Relaxed structures: NbMoS3Se

In NbMoS3Se, every Mo atom was replaced by W, Re or Pt. Each began in the structure of NbMoS3Se, and the atoms and the lattice relaxed within its symmetry.

NbMoS3Se (P3m1), relaxed in rVV10 (our DFT code):
{"group": "P3m1", "cell": {"a": 3.332, "c": 12.453}, "sites": [["Mo", "1c", "2/3", "1/3", 0.2422], ["Nb", "1b", "1/3", "2/3", 0.7527], ["S", "1b", "1/3", "2/3", 0.1206], ["S", "1c", "2/3", "1/3", 0.625], ["S", "1c", "2/3", "1/3", 0.88], ["Se", "1b", "1/3", "2/3", 0.3796]]}

NbWS3Se (P3m1), relaxed in rVV10 (our DFT code):
{"group": "P3m1", "cell": {"a": 3.329, "c": 12.484}, "sites": [["Nb", "1b", "1/3", "2/3", 0.7526], ["S", "1b", "1/3", "2/3", 0.1203], ["S", "1c", "2/3", "1/3", 0.6251], ["S", "1c", "2/3", "1/3", 0.8797], ["Se", "1b", "1/3", "2/3", 0.38], ["W", "1c", "2/3", "1/3", 0.2424]]}

NbWS3Se (P3m1), relaxed in r2SCAN+D3(BJ) (our DFT code):
{"group": "P3m1", "cell": {"a": 3.283, "c": 12.392}, "sites": [["Nb", "1b", "1/3", "2/3", 0.7525], ["S", "1b", "1/3", "2/3", 0.1216], ["S", "1c", "2/3", "1/3", 0.6257], ["S", "1c", "2/3", "1/3", 0.8788], ["Se", "1b", "1/3", "2/3", 0.3785], ["W", "1c", "2/3", "1/3", 0.2428]]}

NbWS3Se (P3m1), relaxed in SCAN+rVV10 (VASP):
{"group": "P3m1", "cell": {"a": 3.279, "c": 12.43}, "sites": [["Nb", "1b", "1/3", "2/3", 0.7531], ["S", "1b", "1/3", "2/3", 0.1217], ["S", "1c", "2/3", "1/3", 0.6267], ["S", "1c", "2/3", "1/3", 0.8792], ["Se", "1b", "1/3", "2/3", 0.3771], ["W", "1c", "2/3", "1/3", 0.2422]]}

NbWS3Se (P3m1), relaxed in HSE06+D3(BJ) (our DFT code):
{"group": "P3m1", "cell": {"a": 3.225, "c": 11.934}, "sites": [["Nb", "1b", "1/3", "2/3", 0.752], ["S", "1b", "1/3", "2/3", 0.117], ["S", "1c", "2/3", "1/3", 0.6205], ["S", "1c", "2/3", "1/3", 0.8832], ["Se", "1b", "1/3", "2/3", 0.3842], ["W", "1c", "2/3", "1/3", 0.2431]]}

NbReS3Se (P3m1), spin-polarized, unstable to distortion according to a learned potential, relaxed in rVV10 (our DFT code):
{"group": "P3m1", "cell": {"a": 3.358, "c": 12.067}, "sites": [["Nb", "1b", "1/3", "2/3", 0.7507], ["Re", "1c", "2/3", "1/3", 0.2435], ["S", "1b", "1/3", "2/3", 0.1232], ["S", "1c", "2/3", "1/3", 0.6196], ["S", "1c", "2/3", "1/3", 0.8811], ["Se", "1b", "1/3", "2/3", 0.3821]]}

NbReS3Se (P3m1), spin-polarized, unstable to distortion according to a learned potential, relaxed in r2SCAN+D3(BJ) (our DFT code):
{"group": "P3m1", "cell": {"a": 3.31, "c": 11.985}, "sites": [["Nb", "1b", "1/3", "2/3", 0.7506], ["Re", "1c", "2/3", "1/3", 0.244], ["S", "1b", "1/3", "2/3", 0.1248], ["S", "1c", "2/3", "1/3", 0.6203], ["S", "1c", "2/3", "1/3", 0.8803], ["Se", "1b", "1/3", "2/3", 0.3801]]}

NbReS3Se (P3m1), spin-polarized, unstable to distortion according to a learned potential, relaxed in HSE06+D3(BJ) (our DFT code):
{"group": "P3m1", "cell": {"a": 3.244, "c": 11.557}, "sites": [["Nb", "1b", "1/3", "2/3", 0.7503], ["Re", "1c", "2/3", "1/3", 0.244], ["S", "1b", "1/3", "2/3", 0.1195], ["S", "1c", "2/3", "1/3", 0.6151], ["S", "1c", "2/3", "1/3", 0.8849], ["Se", "1b", "1/3", "2/3", 0.3862]]}

NbPtS3Se (P3m1), relaxed in rVV10 (our DFT code):
{"group": "P3m1", "cell": {"a": 3.443, "c": 11.883}, "sites": [["Nb", "1b", "1/3", "2/3", 0.7562], ["Pt", "1c", "2/3", "1/3", 0.2319], ["S", "1b", "1/3", "2/3", 0.1182], ["S", "1c", "2/3", "1/3", 0.6268], ["S", "1c", "2/3", "1/3", 0.8871], ["Se", "1b", "1/3", "2/3", 0.3799]]}

NbPtS3Se (P3m1), relaxed in r2SCAN+D3(BJ) (our DFT code):
{"group": "P3m1", "cell": {"a": 3.391, "c": 11.741}, "sites": [["Nb", "1b", "1/3", "2/3", 0.7559], ["Pt", "1c", "2/3", "1/3", 0.2329], ["S", "1b", "1/3", "2/3", 0.1205], ["S", "1c", "2/3", "1/3", 0.6264], ["S", "1c", "2/3", "1/3", 0.8868], ["Se", "1b", "1/3", "2/3", 0.3775]]}

NbPtS3Se (P3m1), relaxed in SCAN+rVV10 (VASP):
{"group": "P3m1", "cell": {"a": 3.392, "c": 11.781}, "sites": [["Nb", "1b", "1/3", "2/3", 0.7563], ["Pt", "1c", "2/3", "1/3", 0.2329], ["S", "1b", "1/3", "2/3", 0.1228], ["S", "1c", "2/3", "1/3", 0.6273], ["S", "1c", "2/3", "1/3", 0.8865], ["Se", "1b", "1/3", "2/3", 0.3742]]}

NbPtS3Se (P3m1), relaxed in HSE06+D3(BJ) (our DFT code):
{"group": "P3m1", "cell": {"a": 3.344, "c": 11.306}, "sites": [["Nb", "1b", "1/3", "2/3", 0.7539], ["Pt", "1c", "2/3", "1/3", 0.2366], ["S", "1b", "1/3", "2/3", 0.1183], ["S", "1c", "2/3", "1/3", 0.6196], ["S", "1c", "2/3", "1/3", 0.8891], ["Se", "1b", "1/3", "2/3", 0.3825]]}
